Relaxed structures: Hg2Cd3Te5

In Hg2Cd3Te5, every Te atom was replaced by O, S or Se. Each began in the structure of Hg2Cd3Te5, and the atoms and the lattice relaxed within its symmetry.

Hg2Cd3Te5 (R3m), relaxed in r2SCAN (VASP):
{"group": "R3m", "cell": {"a": 4.648, "c": 56.794}, "sites": [["Cd", "3a", 0, 0, 0.0999], ["Cd", "3a", 0, 0, 0.2999], ["Cd", "3a", 0, 0, 0.4999], ["Hg", "3a", 0, 0, 0.7], ["Hg", "3a", 0, 0, 0.9], ["Te", "3a", 0, 0, 0.1501], ["Te", "3a", 0, 0, 0.3499], ["Te", "3a", 0, 0, 0.5499], ["Te", "3a", 0, 0, 0.7502], ["Te", "3a", 0, 0, 0.9502]]}

Hg2Cd3O5 (R3m), relaxed in r2SCAN (VASP):
{"group": "R3m", "cell": {"a": 3.635, "c": 44.787}, "sites": [["Cd", "3a", 0, 0, 0.1005], ["Cd", "3a", 0, 0, 0.2997], ["Cd", "3a", 0, 0, 0.4989], ["Hg", "3a", 0, 0, 0.7013], ["Hg", "3a", 0, 0, 0.9005], ["O", "3a", 0, 0, 0.1497], ["O", "3a", 0, 0, 0.3487], ["O", "3a", 0, 0, 0.548], ["O", "3a", 0, 0, 0.7518], ["O", "3a", 0, 0, 0.9509]]}

Hg2Cd3O5 (R3m), relaxed in PBEsol (VASP):
{"group": "R3m", "cell": {"a": 3.621, "c": 44.564}, "sites": [["Cd", "3a", 0, 0, 0.1005], ["Cd", "3a", 0, 0, 0.2997], ["Cd", "3a", 0, 0, 0.4989], ["Hg", "3a", 0, 0, 0.7012], ["Hg", "3a", 0, 0, 0.9004], ["O", "3a", 0, 0, 0.1498], ["O", "3a", 0, 0, 0.3488], ["O", "3a", 0, 0, 0.5481], ["O", "3a", 0, 0, 0.7517], ["O", "3a", 0, 0, 0.9509]]}

Hg2Cd3S5 (R3m), relaxed in r2SCAN (VASP):
{"group": "R3m", "cell": {"a": 4.181, "c": 51.069}, "sites": [["Cd", "3a", 0, 0, 0.1], ["Cd", "3a", 0, 0, 0.2998], ["Cd", "3a", 0, 0, 0.4996], ["Hg", "3a", 0, 0, 0.7002], ["Hg", "3a", 0, 0, 0.9], ["S", "3a", 0, 0, 0.15], ["S", "3a", 0, 0, 0.3498], ["S", "3a", 0, 0, 0.5496], ["S", "3a", 0, 0, 0.7506], ["S", "3a", 0, 0, 0.9504]]}

Hg2Cd3S5 (R3m), relaxed in PBEsol (VASP):
{"group": "R3m", "cell": {"a": 4.145, "c": 50.639}, "sites": [["Cd", "3a", 0, 0, 0.1001], ["Cd", "3a", 0, 0, 0.2998], ["Cd", "3a", 0, 0, 0.4997], ["Hg", "3a", 0, 0, 0.7002], ["Hg", "3a", 0, 0, 0.9], ["S", "3a", 0, 0, 0.1501], ["S", "3a", 0, 0, 0.3498], ["S", "3a", 0, 0, 0.5496], ["S", "3a", 0, 0, 0.7505], ["S", "3a", 0, 0, 0.9503]]}

Hg2Cd3Se5 (R3m), relaxed in r2SCAN (VASP):
{"group": "R3m", "cell": {"a": 4.361, "c": 53.274}, "sites": [["Cd", "3a", 0, 0, 0.1], ["Cd", "3a", 0, 0, 0.2998], ["Cd", "3a", 0, 0, 0.4997], ["Hg", "3a", 0, 0, 0.7002], ["Hg", "3a", 0, 0, 0.9], ["Se", "3a", 0, 0, 0.1501], ["Se", "3a", 0, 0, 0.3498], ["Se", "3a", 0, 0, 0.5496], ["Se", "3a", 0, 0, 0.7505], ["Se", "3a", 0, 0, 0.9503]]}

Hg2Cd3Se5 (R3m), relaxed in PBEsol (VASP):
{"group": "R3m", "cell": {"a": 4.328, "c": 52.854}, "sites": [["Cd", "3a", 0, 0, 0.5003], ["Cd", "3a", 0, 0, 0.7002], ["Cd", "3a", 0, 0, 0.9], ["Hg", "3a", 0, 0, 0.1], ["Hg", "3a", 0, 0, 0.2998], ["Se", "3a", 0, 0, 0.0497], ["Se", "3a", 0, 0, 0.2495], ["Se", "3a", 0, 0, 0.4503], ["Se", "3a", 0, 0, 0.6502], ["Se", "3a", 0, 0, 0.8499]]}
